Relaxed structures: Re5Ga

In Re5Ga, every Ga atom was replaced by Al, Si or In. Each began in the structure of Re5Ga, and the atoms and the lattice relaxed within its symmetry.

Re5Ga (Cmmm), relaxed in AM05 (VASP):
{"group": "Cmmm", "cell": {"a": 3.935, "b": 11.155, "c": 3.945}, "sites": [["Ga", "2c", 0, 0.5, 0.5], ["Re", "2a", 0, 0, 0], ["Re", "4i", 0, 0.3332, 0], ["Re", "4j", 0, 0.1724, 0.5]]}

Re5Ga (Cmmm), relaxed in MS-B86bl (VASP):
{"group": "Cmmm", "cell": {"a": 3.943, "b": 11.175, "c": 3.953}, "sites": [["Ga", "2c", 0, 0.5, 0.5], ["Re", "2a", 0, 0, 0], ["Re", "4i", 0, 0.3331, 0], ["Re", "4j", 0, 0.1727, 0.5]]}

Re5Ga (Cmmm), relaxed in optB88-vdW (CP2K):
{"group": "Cmmm", "cell": {"a": 3.984, "b": 11.268, "c": 3.997}, "sites": [["Ga", "2c", 0, 0.5, 0.5], ["Re", "2a", 0, 0, 0], ["Re", "4i", 0, 0.3335, 0], ["Re", "4j", 0, 0.1733, 0.5]]}

Re5Al (Cmmm), relaxed in AM05 (VASP):
{"group": "Cmmm", "cell": {"a": 3.979, "b": 10.864, "c": 4.008}, "sites": [["Al", "2c", 0, 0.5, 0.5], ["Re", "2a", 0, 0, 0], ["Re", "4i", 0, 0.3349, 0], ["Re", "4j", 0, 0.1718, 0.5]]}

Re5Al (Cmmm), relaxed in MS-B86bl (VASP):
{"group": "Cmmm", "cell": {"a": 3.991, "b": 10.864, "c": 4.021}, "sites": [["Al", "2c", 0, 0.5, 0.5], ["Re", "2a", 0, 0, 0], ["Re", "4i", 0, 0.3348, 0], ["Re", "4j", 0, 0.1722, 0.5]]}

Re5Al (Cmmm), relaxed in optB88-vdW (CP2K):
{"group": "Cmmm", "cell": {"a": 4.033, "b": 10.891, "c": 4.064}, "sites": [["Al", "2c", 0, 0.5, 0.5], ["Re", "2a", 0, 0, 0], ["Re", "4i", 0, 0.3358, 0], ["Re", "4j", 0, 0.1719, 0.5]]}

Re5Si (Cmmm), unstable to distortion according to a learned potential, relaxed in AM05 (VASP):
{"group": "Cmmm", "cell": {"a": 3.898, "b": 11.164, "c": 3.914}, "sites": [["Re", "2a", 0, 0, 0], ["Re", "4i", 0, 0.334, 0], ["Re", "4j", 0, 0.1707, 0.5], ["Si", "2c", 0, 0.5, 0.5]]}

Re5Si (Cmmm), unstable to distortion according to a learned potential, relaxed in r2SCAN (our DFT code):
{"group": "Cmmm", "cell": {"a": 3.928, "b": 11.152, "c": 3.944}, "sites": [["Re", "2a", 0, 0, 0], ["Re", "4i", 0, 0.3347, 0], ["Re", "4j", 0, 0.1708, 0.5], ["Si", "2c", 0, 0.5, 0.5]]}

Re5Si (Cmmm), unstable to distortion according to a learned potential, relaxed in MS-B86bl (VASP):
{"group": "Cmmm", "cell": {"a": 3.907, "b": 11.174, "c": 3.922}, "sites": [["Re", "2a", 0, 0, 0], ["Re", "4i", 0, 0.334, 0], ["Re", "4j", 0, 0.171, 0.5], ["Si", "2c", 0, 0.5, 0.5]]}

Re5Si (Cmmm), unstable to distortion according to a learned potential, relaxed in optB88-vdW (CP2K):
{"group": "Cmmm", "cell": {"a": 3.947, "b": 11.268, "c": 3.959}, "sites": [["Re", "2a", 0, 0, 0], ["Re", "4i", 0, 0.3345, 0], ["Re", "4j", 0, 0.1715, 0.5], ["Si", "2c", 0, 0.5, 0.5]]}

Re5In (Cmmm), unstable to distortion according to a learned potential, relaxed in AM05 (VASP):
{"group": "Cmmm", "cell": {"a": 3.964, "b": 11.551, "c": 3.99}, "sites": [["In", "2c", 0, 0.5, 0.5], ["Re", "2a", 0, 0, 0], ["Re", "4i", 0, 0.3283, 0], ["Re", "4j", 0, 0.1776, 0.5]]}

Re5In (Cmmm), unstable to distortion according to a learned potential, relaxed in r2SCAN (our DFT code):
{"group": "Cmmm", "cell": {"a": 4.0, "b": 11.529, "c": 4.035}, "sites": [["In", "2c", 0, 0.5, 0.5], ["Re", "2a", 0, 0, 0], ["Re", "4i", 0, 0.3287, 0], ["Re", "4j", 0, 0.1781, 0.5]]}

Re5In (Cmmm), unstable to distortion according to a learned potential, relaxed in MS-B86bl (VASP):
{"group": "Cmmm", "cell": {"a": 3.975, "b": 11.566, "c": 4.002}, "sites": [["In", "2c", 0, 0.5, 0.5], ["Re", "2a", 0, 0, 0], ["Re", "4i", 0, 0.3281, 0], ["Re", "4j", 0, 0.1779, 0.5]]}

Re5In (Cmmm), unstable to distortion according to a learned potential, relaxed in optB88-vdW (CP2K):
{"group": "Cmmm", "cell": {"a": 4.015, "b": 11.682, "c": 4.051}, "sites": [["In", "2c", 0, 0.5, 0.5], ["Re", "2a", 0, 0, 0], ["Re", "4i", 0, 0.3282, 0], ["Re", "4j", 0, 0.1787, 0.5]]}

Re5Si (Cmmm), held on the lattice of Re5Ga, relaxed in PBEsol (our DFT code):
{"group": "Cmmm", "cell": {"a": 3.943, "b": 11.181, "c": 3.952}, "sites": [["Re", "2a", 0, 0, 0], ["Re", "4i", 0, 0.3342, 0], ["Re", "4j", 0, 0.1712, 0.5], ["Si", "2c", 0, 0.5, 0.5]]}

Re5Si (Cmmm), held on the lattice of Re5Ga, relaxed in AM05 (VASP):
{"group": "Cmmm", "cell": {"a": 3.936, "b": 11.154, "c": 3.945}, "sites": [["Re", "2a", 0, 0, 0], ["Re", "4i", 0, 0.3341, 0], ["Re", "4j", 0, 0.1713, 0.5], ["Si", "2c", 0, 0.5, 0.5]]}

Re5Si (Cmmm), held on the lattice of Re5Ga, relaxed in r2SCAN (our DFT code):
{"group": "Cmmm", "cell": {"a": 3.985, "b": 11.02, "c": 4.008}, "sites": [["Re", "2a", 0, 0, 0], ["Re", "4i", 0, 0.3357, 0], ["Re", "4j", 0, 0.1714, 0.5], ["Si", "2c", 0, 0.5, 0.5]]}

Re5Si (Cmmm), held on the lattice of Re5Ga, relaxed in MS-B86bl (VASP):
{"group": "Cmmm", "cell": {"a": 3.943, "b": 11.175, "c": 3.953}, "sites": [["Re", "2a", 0, 0, 0], ["Re", "4i", 0, 0.3341, 0], ["Re", "4j", 0, 0.1716, 0.5], ["Si", "2c", 0, 0.5, 0.5]]}

Re5Si (Cmmm), held on the lattice of Re5Ga, relaxed in optB88-vdW (CP2K):
{"group": "Cmmm", "cell": {"a": 3.984, "b": 11.267, "c": 3.998}, "sites": [["Re", "2a", 0, 0, 0], ["Re", "4i", 0, 0.3347, 0], ["Re", "4j", 0, 0.1723, 0.5], ["Si", "2c", 0, 0.5, 0.5]]}
